Relaxed structures: Al4As3Sb

Biaxial strain was applied to Al4As3Sb in the (001) plane. Positive strain is tensile. The atoms and the rest of the lattice relaxed, so that the only stress is the imposed one.

Al4As3Sb (Pmm2), relaxed in r2SCAN (VASP):
{"group": "Pmm2", "cell": {"a": 4.102, "b": 8.214, "c": 5.796}, "sites": [["Al", "1c", 0.5, 0, 0.5087], ["Al", "1d", 0.5, 0.5, 0.4708], ["Al", "2g", 0, 0.2354, 0.0096], ["As", "1a", 0, 0, 0.7496], ["As", "2h", 0.5, 0.241, 0.2503], ["Sb", "1b", 0, 0.5, 0.7511]]}

Al4As3Sb (Pmm2), relaxed in MS1 (VASP):
{"group": "Pmm2", "cell": {"a": 4.12, "b": 8.251, "c": 5.826}, "sites": [["Al", "1c", 0.5, 0, 0.5089], ["Al", "1d", 0.5, 0.5, 0.4711], ["Al", "2g", 0, 0.2357, 0.0094], ["As", "1a", 0, 0, 0.75], ["As", "2h", 0.5, 0.2411, 0.2503], ["Sb", "1b", 0, 0.5, 0.7507]]}

Al4As3Sb (Pmm2), relaxed in r2SCAN+rVV10 (VASP):
{"group": "Pmm2", "cell": {"a": 4.093, "b": 8.196, "c": 5.782}, "sites": [["Al", "1c", 0.5, 0, 0.5089], ["Al", "1d", 0.5, 0.5, 0.4705], ["Al", "2g", 0, 0.2353, 0.0097], ["As", "1a", 0, 0, 0.7494], ["As", "2h", 0.5, 0.2409, 0.2504], ["Sb", "1b", 0, 0.5, 0.7512]]}

Al4As3Sb (Pmm2), -0.5% biaxial strain in the (001) plane, relaxed in r2SCAN (VASP):
{"group": "Pmm2", "cell": {"a": 4.082, "b": 8.173, "c": 5.823}, "sites": [["Al", "1c", 0.5, 0, 0.5088], ["Al", "1d", 0.5, 0.5, 0.4707], ["Al", "2g", 0, 0.2354, 0.0096], ["As", "1a", 0, 0, 0.7496], ["As", "2h", 0.5, 0.2409, 0.2504], ["Sb", "1b", 0, 0.5, 0.751]]}

Al4As3Sb (Pmm2), -0.5% biaxial strain in the (001) plane, relaxed in PBEsol (VASP):
{"group": "Pmm2", "cell": {"a": 4.082, "b": 8.172, "c": 5.822}, "sites": [["Al", "1c", 0.5, 0, 0.5089], ["Al", "1d", 0.5, 0.5, 0.4708], ["Al", "2g", 0, 0.2355, 0.0096], ["As", "1a", 0, 0, 0.7493], ["As", "2h", 0.5, 0.2409, 0.2504], ["Sb", "1b", 0, 0.5, 0.7512]]}

Al4As3Sb (Pmm2), -0.5% biaxial strain in the (001) plane, relaxed in MS1 (VASP):
{"group": "Pmm2", "cell": {"a": 4.1, "b": 8.209, "c": 5.852}, "sites": [["Al", "1c", 0.5, 0, 0.509], ["Al", "1d", 0.5, 0.5, 0.471], ["Al", "2g", 0, 0.2357, 0.0094], ["As", "1a", 0, 0, 0.7501], ["As", "2h", 0.5, 0.241, 0.2503], ["Sb", "1b", 0, 0.5, 0.7506]]}

Al4As3Sb (Pmm2), -0.5% biaxial strain in the (001) plane, relaxed in r2SCAN+rVV10 (VASP):
{"group": "Pmm2", "cell": {"a": 4.073, "b": 8.155, "c": 5.811}, "sites": [["Al", "1c", 0.5, 0, 0.5089], ["Al", "1d", 0.5, 0.5, 0.4704], ["Al", "2g", 0, 0.2353, 0.0097], ["As", "1a", 0, 0, 0.7495], ["As", "2h", 0.5, 0.2408, 0.2504], ["Sb", "1b", 0, 0.5, 0.7511]]}

Al4As3Sb (Pmm2), +0.5% biaxial strain in the (001) plane, relaxed in r2SCAN (VASP):
{"group": "Pmm2", "cell": {"a": 4.123, "b": 8.255, "c": 5.768}, "sites": [["Al", "1c", 0.5, 0, 0.5086], ["Al", "1d", 0.5, 0.5, 0.4708], ["Al", "2g", 0, 0.2354, 0.0096], ["As", "1a", 0, 0, 0.7495], ["As", "2h", 0.5, 0.2411, 0.2503], ["Sb", "1b", 0, 0.5, 0.7511]]}

Al4As3Sb (Pmm2), +0.5% biaxial strain in the (001) plane, relaxed in PBEsol (VASP):
{"group": "Pmm2", "cell": {"a": 4.123, "b": 8.254, "c": 5.763}, "sites": [["Al", "1c", 0.5, 0, 0.5087], ["Al", "1d", 0.5, 0.5, 0.4708], ["Al", "2g", 0, 0.2354, 0.0096], ["As", "1a", 0, 0, 0.7491], ["As", "2h", 0.5, 0.2411, 0.2503], ["Sb", "1b", 0, 0.5, 0.7514]]}

Al4As3Sb (Pmm2), +0.5% biaxial strain in the (001) plane, relaxed in MS1 (VASP):
{"group": "Pmm2", "cell": {"a": 4.141, "b": 8.292, "c": 5.799}, "sites": [["Al", "1c", 0.5, 0, 0.5088], ["Al", "1d", 0.5, 0.5, 0.4711], ["Al", "2g", 0, 0.2357, 0.0094], ["As", "1a", 0, 0, 0.75], ["As", "2h", 0.5, 0.2412, 0.2503], ["Sb", "1b", 0, 0.5, 0.7507]]}

Al4As3Sb (Pmm2), +0.5% biaxial strain in the (001) plane, relaxed in r2SCAN+rVV10 (VASP):
{"group": "Pmm2", "cell": {"a": 4.114, "b": 8.237, "c": 5.754}, "sites": [["Al", "1c", 0.5, 0, 0.5088], ["Al", "1d", 0.5, 0.5, 0.4705], ["Al", "2g", 0, 0.2353, 0.0097], ["As", "1a", 0, 0, 0.7493], ["As", "2h", 0.5, 0.241, 0.2504], ["Sb", "1b", 0, 0.5, 0.7513]]}

Al4As3Sb (Pmm2), +1% biaxial strain in the (001) plane, relaxed in r2SCAN (VASP):
{"group": "Pmm2", "cell": {"a": 4.143, "b": 8.296, "c": 5.74}, "sites": [["Al", "1c", 0.5, 0, 0.5085], ["Al", "1d", 0.5, 0.5, 0.4709], ["Al", "2g", 0, 0.2353, 0.0096], ["As", "1a", 0, 0, 0.7495], ["As", "2h", 0.5, 0.2412, 0.2503], ["Sb", "1b", 0, 0.5, 0.7512]]}

Al4As3Sb (Pmm2), +1% biaxial strain in the (001) plane, relaxed in PBEsol (VASP):
{"group": "Pmm2", "cell": {"a": 4.144, "b": 8.295, "c": 5.733}, "sites": [["Al", "1c", 0.5, 0, 0.5086], ["Al", "1d", 0.5, 0.5, 0.4709], ["Al", "2g", 0, 0.2354, 0.0097], ["As", "1a", 0, 0, 0.749], ["As", "2h", 0.5, 0.2412, 0.2503], ["Sb", "1b", 0, 0.5, 0.7515]]}

Al4As3Sb (Pmm2), +1% biaxial strain in the (001) plane, relaxed in MS1 (VASP):
{"group": "Pmm2", "cell": {"a": 4.162, "b": 8.333, "c": 5.772}, "sites": [["Al", "1c", 0.5, 0, 0.5087], ["Al", "1d", 0.5, 0.5, 0.4712], ["Al", "2g", 0, 0.2357, 0.0094], ["As", "1a", 0, 0, 0.7499], ["As", "2h", 0.5, 0.2413, 0.2503], ["Sb", "1b", 0, 0.5, 0.7508]]}

Al4As3Sb (Pmm2), +1% biaxial strain in the (001) plane, relaxed in r2SCAN+rVV10 (VASP):
{"group": "Pmm2", "cell": {"a": 4.134, "b": 8.278, "c": 5.725}, "sites": [["Al", "1c", 0.5, 0, 0.5087], ["Al", "1d", 0.5, 0.5, 0.4705], ["Al", "2g", 0, 0.2352, 0.0097], ["As", "1a", 0, 0, 0.7493], ["As", "2h", 0.5, 0.2411, 0.2504], ["Sb", "1b", 0, 0.5, 0.7514]]}

Al4As3Sb (Pmm2), +1% biaxial strain in the (001) plane, other dimensions held, relaxed in r2SCAN (VASP):
{"group": "Pmm2", "cell": {"a": 4.143, "b": 8.296, "c": 5.796}, "sites": [["Al", "1c", 0.5, 0, 0.5084], ["Al", "1d", 0.5, 0.5, 0.4713], ["Al", "2g", 0, 0.2354, 0.0095], ["As", "1a", 0, 0, 0.7497], ["As", "2h", 0.5, 0.2412, 0.2503], ["Sb", "1b", 0, 0.5, 0.751]]}

Al4As3Sb (Pmm2), +1% biaxial strain in the (001) plane, other dimensions held, relaxed in PBEsol (VASP):
{"group": "Pmm2", "cell": {"a": 4.144, "b": 8.295, "c": 5.793}, "sites": [["Al", "1c", 0.5, 0, 0.5085], ["Al", "1d", 0.5, 0.5, 0.4713], ["Al", "2g", 0, 0.2355, 0.0095], ["As", "1a", 0, 0, 0.7493], ["As", "2h", 0.5, 0.2412, 0.2503], ["Sb", "1b", 0, 0.5, 0.7512]]}

Al4As3Sb (Pmm2), +1% biaxial strain in the (001) plane, other dimensions held, relaxed in MS1 (VASP):
{"group": "Pmm2", "cell": {"a": 4.162, "b": 8.333, "c": 5.826}, "sites": [["Al", "1c", 0.5, 0, 0.5086], ["Al", "1d", 0.5, 0.5, 0.4715], ["Al", "2g", 0, 0.2358, 0.0093], ["As", "1a", 0, 0, 0.7502], ["As", "2h", 0.5, 0.2414, 0.2503], ["Sb", "1b", 0, 0.5, 0.7506]]}

Al4As3Sb (Pmm2), +1% biaxial strain in the (001) plane, other dimensions held, relaxed in r2SCAN+rVV10 (VASP):
{"group": "Pmm2", "cell": {"a": 4.134, "b": 8.278, "c": 5.783}, "sites": [["Al", "1c", 0.5, 0, 0.5086], ["Al", "1d", 0.5, 0.5, 0.4709], ["Al", "2g", 0, 0.2353, 0.0096], ["As", "1a", 0, 0, 0.7495], ["As", "2h", 0.5, 0.2411, 0.2503], ["Sb", "1b", 0, 0.5, 0.7511]]}
